Computed properties of InGaB2N4 (I-4)

InGaB2N4 was derived from InGaAl2N4 (I-4; itself made from InAlN2 by substitution) by replacing Al by B.

We optimised the atoms and lattice with plane-wave PBEsol in VASP, keeping the symmetry. We then ran the hybrid PBE0@PBE (GPAW) on the result. For comparison we relaxed it with the machine-learned potential PET-OMAD-S.

Computing times, on virtual CPUs of a shared server
Method | k-points | One run
PBEsol (VASP) | 11×11×11 | not given
mBJ (VASP) | 11×11×11 | not given
PBE0@PBE (GPAW) | 6×6×6 | 7.3 min on 4 CPUs
PET-OMAD-S | n/a | under 1 s on 1 CPU
One run is the wall time to compute the 8-atom cell from scratch, at fixed geometry with those k-points, plus any analysis of its bands, orbitals and charges, which differs between methods.

For the thermal conductivity, force constants were fitted to randomly displaced supercells, with k-meshes of their own, for the phonons' Boltzmann equation with three-phonon, four-phonon and isotope scattering. The crystal is perfect, ordered and at its 0 K volume, and conduction by electrons is left out. With PBEsol, half of 51 measured crystals came within a fifth and nine in ten within a factor of 1.7, not counting the softest and most anharmonic, for which no value is given. A random alloy can conduct several times less than an ordered one. A learned potential lacks long-range dipole forces, and is typically 10 to 25% from DFT.

The crystal is tetragonal (I-4). Its primitive cell in fractional coordinates:
a, b, c = 4.904, 4.904, 4.904 Å; α, β, γ = 127.87°, 127.87°, 76.84°
N 0.717 0.1442 0.0991
N 0.045 0.6179 0.9009
N 0.3821 0.283 0.4272
N 0.8558 0.955 0.5728
B 0.75 0.25 0.5
B 0 0 0
Ga 0.5 0.5 0
In 0.25 0.75 0.5

Band gap (eV): PBEsol gives 2.72, PBE0@PBE gives 4.62
Formation energy (eV/atom): PBEsol gives −0.570, PET-OMAD-S gives −0.555
Volume per atom (Å³): PBEsol gives 8.92, PET-OMAD-S gives 8.92
Mean lattice thermal conductivity at 300 K (W/(m K)): PBEsol gives 36.3, PET-OMAD-S gives 32.7

In PBEsol the gap is indirect; the valence edge is mainly N p.

At 0 K, PBEsol finds no imaginary vibration at the zone centre.